Relaxed structures: AgCu5P

In AgCu5P, one P atom in 4 was replaced by O or Te. All runs used one cell of 28 atoms, in which the atoms and the lattice relaxed.

AgCu5P (P4/mmm), relaxed in PBEsol:
{"group": "P4/mmm", "cell": {"a": 3.82, "c": 6.203}, "sites": [["Ag", "1c", 0.5, 0.5, 0], ["Cu", "1a", 0, 0, 0], ["Cu", "4i", 0, 0.5, 0.2917], ["P", "1b", 0, 0, 0.5]]}

AgCu5P (P4/mmm), relaxed in r2SCAN+D3(BJ)-ATM:
{"group": "P4/mmm", "cell": {"a": 3.852, "c": 6.151}, "sites": [["Ag", "1c", 0.5, 0.5, 0], ["Cu", "1a", 0, 0, 0], ["Cu", "4i", 0, 0.5, 0.2913], ["P", "1b", 0, 0, 0.5]]}

AgCu5P (P4/mmm), relaxed in HSE06:
{"group": "P4/mmm", "cell": {"a": 3.986, "c": 6.03}, "sites": [["Ag", "1c", 0.5, 0.5, 0], ["Cu", "1a", 0, 0, 0], ["Cu", "4i", 0, 0.5, 0.2915], ["P", "1b", 0, 0, 0.5]]}

AgCu5P (P4/mmm), relaxed in HSE12s:
{"group": "P4/mmm", "cell": {"a": 4.022, "c": 5.998}, "sites": [["Ag", "1c", 0.5, 0.5, 0], ["Cu", "1a", 0, 0, 0], ["Cu", "4i", 0, 0.5, 0.291], ["P", "1b", 0, 0, 0.5]]}

O substituting for P in AgCu5P (P4/mmm), 1 in 4, relaxed in r2SCAN:
{"group": "I4/mmm", "cell": {"a": 7.579, "c": 12.605}, "sites": [["Ag", "8f", 0.25, 0.25, 0.25], ["Cu", "4d", 0, 0.5, 0.25], ["Cu", "4e", 0, 0, 0.2514], ["Cu", "16n", 0, 0.2441, 0.1028], ["Cu", "16n", 0, 0.2511, 0.3963], ["O", "2a", 0, 0, 0], ["P", "2b", 0, 0, 0.5], ["P", "4c", 0, 0.5, 0]]}

O substituting for P in AgCu5P (P4/mmm), 1 in 4, relaxed in PBEsol:
{"group": "I4/mmm", "cell": {"a": 7.535, "c": 12.522}, "sites": [["Ag", "8f", 0.25, 0.25, 0.25], ["Cu", "4d", 0, 0.5, 0.25], ["Cu", "4e", 0, 0, 0.2511], ["Cu", "16n", 0, 0.2446, 0.1024], ["Cu", "16n", 0, 0.251, 0.3963], ["O", "2a", 0, 0, 0], ["P", "2b", 0, 0, 0.5], ["P", "4c", 0, 0.5, 0]]}

O substituting for P in AgCu5P (P4/mmm), 1 in 4, relaxed in r2SCAN+D3(BJ)-ATM:
{"group": "I4/mmm", "cell": {"a": 7.549, "c": 12.562}, "sites": [["Ag", "8f", 0.25, 0.25, 0.25], ["Cu", "4d", 0, 0.5, 0.25], ["Cu", "4e", 0, 0, 0.2514], ["Cu", "16n", 0, 0.2441, 0.1027], ["Cu", "16n", 0, 0.2511, 0.3963], ["O", "2a", 0, 0, 0], ["P", "2b", 0, 0, 0.5], ["P", "4c", 0, 0.5, 0]]}

O substituting for P in AgCu5P (P4/mmm), 1 in 4, relaxed in HSE06:
{"group": "I4/mmm", "cell": {"a": 7.773, "c": 12.429}, "sites": [["Ag", "8f", 0.25, 0.25, 0.25], ["Cu", "4d", 0, 0.5, 0.25], ["Cu", "4e", 0, 0, 0.2542], ["Cu", "16n", 0, 0.2432, 0.1023], ["Cu", "16n", 0, 0.2513, 0.3978], ["O", "2a", 0, 0, 0], ["P", "2b", 0, 0, 0.5], ["P", "4c", 0, 0.5, 0]]}

O substituting for P in AgCu5P (P4/mmm), 1 in 4, relaxed in HSE12s:
{"group": "I4/mmm", "cell": {"a": 7.802, "c": 12.472}, "sites": [["Ag", "8f", 0.25, 0.25, 0.25], ["Cu", "4d", 0, 0.5, 0.25], ["Cu", "4e", 0, 0, 0.2553], ["Cu", "16n", 0, 0.2418, 0.1022], ["Cu", "16n", 0, 0.2515, 0.3979], ["O", "2a", 0, 0, 0], ["P", "2b", 0, 0, 0.5], ["P", "4c", 0, 0.5, 0]]}

Te substituting for P in AgCu5P (P4/mmm), 1 in 4, relaxed in r2SCAN:
{"group": "I4/mmm", "cell": {"a": 7.856, "c": 12.508}, "sites": [["Ag", "8f", 0.25, 0.25, 0.25], ["Cu", "4d", 0, 0.5, 0.25], ["Cu", "4e", 0, 0, 0.2483], ["Cu", "16n", 0, 0.2469, 0.3957], ["Cu", "16n", 0, 0.2714, 0.1131], ["P", "2b", 0, 0, 0.5], ["P", "4c", 0, 0.5, 0], ["Te", "2a", 0, 0, 0]]}

Te substituting for P in AgCu5P (P4/mmm), 1 in 4, relaxed in PBEsol:
{"group": "I4/mmm", "cell": {"a": 7.764, "c": 12.535}, "sites": [["Ag", "8f", 0.25, 0.25, 0.25], ["Cu", "4d", 0, 0.5, 0.25], ["Cu", "4e", 0, 0, 0.2482], ["Cu", "16n", 0, 0.2469, 0.3959], ["Cu", "16n", 0, 0.2705, 0.1129], ["P", "2b", 0, 0, 0.5], ["P", "4c", 0, 0.5, 0], ["Te", "2a", 0, 0, 0]]}

Te substituting for P in AgCu5P (P4/mmm), 1 in 4, relaxed in r2SCAN+D3(BJ)-ATM:
{"group": "I4/mmm", "cell": {"a": 7.812, "c": 12.494}, "sites": [["Ag", "8f", 0.25, 0.25, 0.25], ["Cu", "4d", 0, 0.5, 0.25], ["Cu", "4e", 0, 0, 0.2483], ["Cu", "16n", 0, 0.2468, 0.3957], ["Cu", "16n", 0, 0.271, 0.1131], ["P", "2b", 0, 0, 0.5], ["P", "4c", 0, 0.5, 0], ["Te", "2a", 0, 0, 0]]}

Te substituting for P in AgCu5P (P4/mmm), 1 in 4, relaxed in HSE06:
{"group": "I4/mmm", "cell": {"a": 8.126, "c": 12.132}, "sites": [["Ag", "8f", 0.25, 0.25, 0.25], ["Cu", "4d", 0, 0.5, 0.25], ["Cu", "4e", 0, 0, 0.2481], ["Cu", "16n", 0, 0.2472, 0.3952], ["Cu", "16n", 0, 0.2706, 0.1117], ["P", "2b", 0, 0, 0.5], ["P", "4c", 0, 0.5, 0], ["Te", "2a", 0, 0, 0]]}

Te substituting for P in AgCu5P (P4/mmm), 1 in 4, relaxed in HSE12s:
{"group": "I4/mmm", "cell": {"a": 8.179, "c": 12.125}, "sites": [["Ag", "8f", 0.25, 0.25, 0.25], ["Cu", "4d", 0, 0.5, 0.25], ["Cu", "4e", 0, 0, 0.2486], ["Cu", "16n", 0, 0.2474, 0.395], ["Cu", "16n", 0, 0.2704, 0.1119], ["P", "2b", 0, 0, 0.5], ["P", "4c", 0, 0.5, 0], ["Te", "2a", 0, 0, 0]]}
